Relaxed structures: ZnIn2Se4

Films of ZnIn2Se4 with (101) faces were cut to different thicknesses. Each has the bulk's composition, and bare surfaces. The in-plane lattice was held at the bulk's, and all atoms relaxed.

The (101) surface of ZnIn2Se4 (I-42m), 5.2 Å film, relaxed in PBE (GPAW):
7
Lattice="7.1055 0.0015 0 -2.4167 5.3373 0 0 0 16.863" pbc="T T F"
Se 5.23 0.571 6.572
Se -0.846 3.983 7.597
In 0.191 0.686 8.351
Zn 4.652 2.201 8.432
In 1.629 4.553 8.512
Se 2.253 2.17 9.266
Se 5.496 0.692 10.291

The (101) surface of ZnIn2Se4 (I-42m), 10.5 Å film, relaxed in PBE (GPAW):
14
Lattice="7.1055 0.0015 0 -2.4167 5.3373 0 0 0 22.0967" pbc="T T F"
Se 4.978 0.59 6.355
In 1.305 4.158 7.577
Se -1.301 4.263 7.574
Zn 4.837 2.054 8.271
Se 2.544 2.631 9.242
In 1.091 0.48 9.718
Se 5.723 0.94 10.367
Se 0.059 4.807 11.73
In 5.877 2.647 12.378
Se 3.302 2.974 12.855
Zn 2.224 0.87 13.826
Se -0.076 1.601 14.523
In 2.972 4.912 14.52
Se 0.814 5.136 15.742

The (101) surface of ZnIn2Se4 (I-42m), 15.7 Å film, relaxed in PBE (GPAW):
21
Lattice="7.1055 0.0015 0 -2.4167 5.3373 0 0 0 27.3304" pbc="T T F"
Se 4.984 0.597 6.339
In 1.321 4.175 7.586
Se -1.285 4.283 7.58
Zn 4.853 2.068 8.25
Se 2.563 2.638 9.244
In 1.105 0.493 9.732
Se 5.722 0.943 10.339
Se 0.081 4.787 11.723
In 5.83 2.625 12.362
Se 3.301 3.154 12.876
Zn 2.275 1.017 13.665
Se -0.008 1.656 14.455
In 3.41 4.744 14.969
Se 0.889 5.153 15.607
Se 4.745 3.716 16.992
In 3.44 1.55 17.598
Se 0.866 1.87 18.087
Zn 4.472 5.111 19.081
In 0.531 3.817 19.745
Se 4.585 0.509 19.751
Se -1.614 4.041 20.991
